Relaxed structures: Cd2Zn2Se3Te

Shear strain was applied to Cd2Zn2Se3Te between [001] and [010]. The strain is the decrease of the right angle between them, in hundredths of a radian. Indices refer to the conventional cell of the ordered crystal (Pm). On the hexagonal axes of the simpler crystal in which Se and Te aren't told apart, [001] is of the type <10-10> and [010] is of the type <11-20>. Only the atoms relaxed in the strained cells.

Cd2Zn2Se3Te (Pm), relaxed in HSE06:
{"group": "Pm", "cell": {"a": 6.996, "b": 4.261, "c": 7.375, "beta": 90.01}, "sites": [["Cd", "1a", 0.4896, 0, 0.333], ["Cd", "1b", 0.5175, 0.5, 0.8344], ["Se", "1a", 0.1076, 0, 0.3314], ["Se", "1a", 0.6421, 0, 0.6608], ["Se", "1b", 0.6382, 0.5, 0.1733], ["Te", "1b", 0.115, 0.5, 0.8348], ["Zn", "1a", 0.9945, 0, 0.6522], ["Zn", "1b", 0.9921, 0.5, 0.1801]]}

Cd2Zn2Se3Te (Pm), +2.25% shear strain between [001] and [010], relaxed in HSE06:
8
Lattice="-0.0017 0 -6.9956 0.048 4.2605 0 7.3747 0.0829 -0.0003" pbc="T T T"
Zn 4.856 4.305 -6.957
Zn 1.35 2.143 -6.94
Se 4.872 0.081 -4.492
Se 1.3 2.172 -4.465
Cd 6.177 2.201 -3.621
Cd 2.455 0.031 -3.425
Te 6.181 2.17 -0.805
Se 2.492 4.27 -0.753

Cd2Zn2Se3Te (Pm), +2.25% shear strain between [001] and [010], relaxed in PBEsol:
8
Lattice="-0.0019 0 -6.9263 0.0474 4.2109 0 7.2798 0.0819 -0.0001" pbc="T T T"
Zn 1.332 2.117 -6.875
Zn 4.793 4.255 -6.892
Se 4.808 0.082 -4.456
Se 1.288 2.148 -4.429
Cd 6.099 2.176 -3.58
Cd 2.422 0.031 -3.38
Te 6.101 2.144 -0.794
Se 2.457 4.219 -0.739

Cd2Zn2Se3Te (Pm), +2.25% shear strain between [001] and [010], relaxed in r2SCAN:
8
Lattice="-0.0013 0 -6.9837 0.0477 4.2432 0 7.337 0.0825 -0.0007" pbc="T T T"
Zn 1.343 2.133 -6.928
Zn 4.831 4.286 -6.946
Se 4.845 0.081 -4.497
Se 1.299 2.166 -4.469
Cd 6.147 2.191 -3.614
Cd 2.442 0.033 -3.408
Te 6.148 2.16 -0.802
Se 2.479 4.252 -0.742

Cd2Zn2Se3Te (Pm), +4.5% shear strain between [001] and [010], relaxed in HSE06:
8
Lattice="-0.0017 0 -6.9956 0.096 4.2605 0 7.3747 0.1658 -0.0003" pbc="T T T"
Zn 4.905 4.35 -6.957
Zn 1.376 2.154 -6.939
Se 4.871 0.162 -4.492
Se 1.322 2.215 -4.465
Cd 6.199 2.271 -3.62
Cd 2.454 0.064 -3.425
Te 6.207 2.211 -0.805
Se 2.542 4.279 -0.753

Cd2Zn2Se3Te (Pm), +4.5% shear strain between [001] and [010], relaxed in PBEsol:
8
Lattice="-0.0019 0 -6.9263 0.0947 4.2109 0 7.2798 0.1638 -0.0001" pbc="T T T"
Zn 1.357 2.128 -6.874
Zn 4.842 4.295 -6.892
Se 4.806 0.165 -4.456
Se 1.309 2.192 -4.429
Cd 6.121 2.248 -3.58
Cd 2.421 0.065 -3.38
Te 6.127 2.179 -0.795
Se 2.507 4.226 -0.739

Cd2Zn2Se3Te (Pm), +4.5% shear strain between [001] and [010], relaxed in r2SCAN:
8
Lattice="-0.0013 0 -6.9837 0.0955 4.2432 0 7.337 0.1651 -0.0007" pbc="T T T"
Zn 1.368 2.144 -6.927
Zn 4.88 4.33 -6.945
Se 4.843 0.162 -4.497
Se 1.32 2.21 -4.47
Cd 6.169 2.261 -3.613
Cd 2.44 0.066 -3.408
Te 6.174 2.199 -0.802
Se 2.528 4.261 -0.743

Cd2Zn2Se3Te (Pm), +6.75% shear strain between [001] and [010], relaxed in HSE06:
8
Lattice="-0.0017 -0.0001 -6.9956 0.1439 4.2605 0 7.3747 0.2486 -0.0003" pbc="T T T"
Zn 4.955 4.396 -6.956
Zn 1.402 2.166 -6.938
Se 4.868 0.242 -4.493
Se 1.343 2.257 -4.466
Cd 6.221 2.34 -3.62
Cd 2.452 0.095 -3.426
Te 6.234 2.252 -0.805
Se 2.593 4.289 -0.754

Cd2Zn2Se3Te (Pm), +6.75% shear strain between [001] and [010], relaxed in PBEsol:
8
Lattice="-0.0019 -0.0001 -6.9263 0.1421 4.2109 0 7.2798 0.2457 -0.0001" pbc="T T T"
Zn 1.384 2.14 -6.873
Zn 4.892 4.337 -6.891
Se 4.803 0.247 -4.457
Se 1.329 2.236 -4.43
Cd 6.141 2.319 -3.578
Cd 2.418 0.098 -3.381
Te 6.155 2.216 -0.795
Se 2.558 4.233 -0.74

Cd2Zn2Se3Te (Pm), +6.75% shear strain between [001] and [010], relaxed in r2SCAN:
8
Lattice="-0.0013 -0.0001 -6.9837 0.1432 4.2432 0 7.337 0.2476 -0.0007" pbc="T T T"
Zn 1.395 2.156 -6.926
Zn 4.931 4.374 -6.944
Se 4.84 0.242 -4.498
Se 1.34 2.254 -4.47
Cd 6.19 2.33 -3.613
Cd 2.438 0.099 -3.409
Te 6.201 2.238 -0.802
Se 2.58 4.269 -0.744
